Relaxed structures: Fe2P2O7

In Fe2P2O7, every P atom was replaced by N, As or Sb. Each began in the structure of Fe2P2O7, and the atoms and the lattice relaxed within its symmetry.

Fe2P2O7 (P21/c), spin-polarized, relaxed in PBEsol:
{"group": "P2_1/c", "cell": {"a": 7.087, "b": 8.222, "c": 9.265, "beta": 115.02}, "sites": [["Fe", "4e", 0.1863, 0.5723, 0.3126], ["Fe", "4e", 0.2587, 0.5771, 0.8829], ["O", "4e", 0.0187, 0.5864, 0.6514], ["O", "4e", 0.0616, 0.1131, 0.4051], ["O", "4e", 0.1146, 0.7349, 0.4473], ["O", "4e", 0.2549, 0.1633, 0.1053], ["O", "4e", 0.3719, 0.1031, 0.8057], ["O", "4e", 0.3787, 0.7481, 0.2834], ["O", "4e", 0.4783, 0.1029, 0.39], ["P", "4e", 0.0375, 0.222, 0.9733], ["P", "4e", 0.4396, 0.2363, 0.2645]]}

Fe2As2O7 (P21/c), held on the lattice of Fe2P2O7, spin-polarized, relaxed in PBEsol:
{"group": "P2_1/c", "cell": {"a": 7.103, "b": 8.203, "c": 9.268, "beta": 115.12}, "sites": [["As", "4e", 0.0064, 0.2498, 0.956], ["As", "4e", 0.4735, 0.2498, 0.2814], ["Fe", "4e", 0.2462, 0.5543, 0.3716], ["Fe", "4e", 0.2464, 0.5543, 0.8718], ["O", "4e", 0.0039, 0.0725, 0.8617], ["O", "4e", 0.0046, 0.0729, 0.362], ["O", "4e", 0.1366, 0.75, 0.9376], ["O", "4e", 0.2716, 0.2492, 0.0937], ["O", "4e", 0.3232, 0.75, 0.7685], ["O", "4e", 0.4804, 0.0805, 0.8858], ["O", "4e", 0.4812, 0.0798, 0.3858]]}
